In2GaAl3N6 (P31c)

This crystal was derived from In2GaAl3N6 (P31m; itself made from InN by substitution) by rearranging the Ga and In atoms into a pattern of space group P31c.

Method
PBE: plane-wave DFT (VASP), gave the structure
HSE06: hybrid DFT (VASP), at the PBE geometry
PET-MAD-S 1.6+D3(BJ): machine-learned potential, relaxed for itself

Computing times, on virtual CPUs of a shared server
Method | k-points | One run
PBE (VASP) | 4×4×2 | 3.4 min on 1 CPU
HSE06 (VASP) | 2×2×1 | 4.6 min on 2 CPUs
PET-MAD-S 1.6+D3(BJ) | n/a | under 1 s on 1 CPU
One run is the wall time to compute the 24-atom cell from scratch, at fixed geometry with those k-points, plus any analysis of its bands, orbitals and charges, which differs between methods.

Structure
The crystal is trigonal (P31c). Its primitive cell in extended XYZ format, in Å:
24
Lattice="5.6907 0 0 -2.8453 4.9283 0 0 0 10.732" pbc="T T T"
N 2.845 1.643 0.461
N 2.845 1.643 5.918
N 1.768 0.003 3.398
N 1.959 0.113 8.764
N 0 3.286 0.408
N 0 3.286 5.774
N 4.804 1.53 3.398
N 4.614 1.64 8.764
N 0 0 0.552
N 0 0 5.827
N 1.964 3.395 3.398
N 1.964 3.176 8.764
Al 1.876 0.008 5.286
Al 1.901 0.022 10.652
Al 4.746 1.621 5.286
Al 4.721 1.635 10.652
Al 1.914 3.3 5.286
Al 1.914 3.271 10.652
Ga 0 0 2.621
Ga 2.845 1.643 7.987
In 0 0 7.977
In 2.845 1.643 2.611
In 0 3.286 2.6
In 0 3.286 7.966

Stability
At 0 K, PET-MAD-S 1.6+D3(BJ) finds no imaginary vibration at the zone centre. In PBE another ordering, of space group P31m, lies 9 meV/atom lower.

Properties
Property | PBE | HSE06 | PET-MAD-S 1.6+D3(BJ)
Band gap (eV) | 1.42 | 2.61 | n/a
Formation energy (eV/atom) | −0.662 | n/a | −0.938
Volume per atom (Å³) | 12.54 | n/a | 12.08
Bulk modulus (GPa) | n/a | n/a | 188

In PBE the gap is direct in this ordered cell; the valence edge is mainly N p; the conduction edge is mainly N s and In s.